Relaxed structures: YCoGa5

In YCoGa5, one Y atom in 4 was replaced by Ca, Sr or Zr. All runs used one cell of 28 atoms, in which the atoms and the lattice relaxed.

Ca substituting for Y in YCoGa5 (P4/mmm), 1 in 4, relaxed in PBE (VASP):
{"group": "I4/mmm", "cell": {"a": 8.469, "c": 13.674}, "sites": [["Ca", "2a", 0, 0, 0], ["Co", "4d", 0, 0.5, 0.25], ["Co", "4e", 0, 0, 0.2506], ["Ga", "8h", 0.2497, 0.2497, 0], ["Ga", "16n", 0, 0.2496, 0.1555], ["Ga", "16n", 0, 0.2502, 0.3445], ["Y", "2b", 0, 0, 0.5], ["Y", "4c", 0, 0.5, 0]]}

Sr substituting for Y in YCoGa5 (P4/mmm), 1 in 4, relaxed in PBE (VASP):
{"group": "I4/mmm", "cell": {"a": 8.507, "c": 13.776}, "sites": [["Co", "4d", 0, 0.5, 0.25], ["Co", "4e", 0, 0, 0.2513], ["Ga", "8h", 0.2469, 0.2469, 0.5], ["Ga", "16n", 0, 0.2497, 0.3454], ["Ga", "16n", 0, 0.252, 0.1581], ["Sr", "2a", 0, 0, 0], ["Y", "2b", 0, 0, 0.5], ["Y", "4c", 0, 0.5, 0]]}

Zr substituting for Y in YCoGa5 (P4/mmm), 1 in 4, relaxed in PBE (VASP):
{"group": "I4/mmm", "cell": {"a": 8.408, "c": 13.573}, "sites": [["Co", "4d", 0, 0.5, 0.25], ["Co", "4e", 0, 0, 0.2502], ["Ga", "8h", 0.2472, 0.2472, 0], ["Ga", "16n", 0, 0.2471, 0.1537], ["Ga", "16n", 0, 0.2506, 0.3441], ["Y", "2b", 0, 0, 0.5], ["Y", "4c", 0, 0.5, 0], ["Zr", "2a", 0, 0, 0]]}
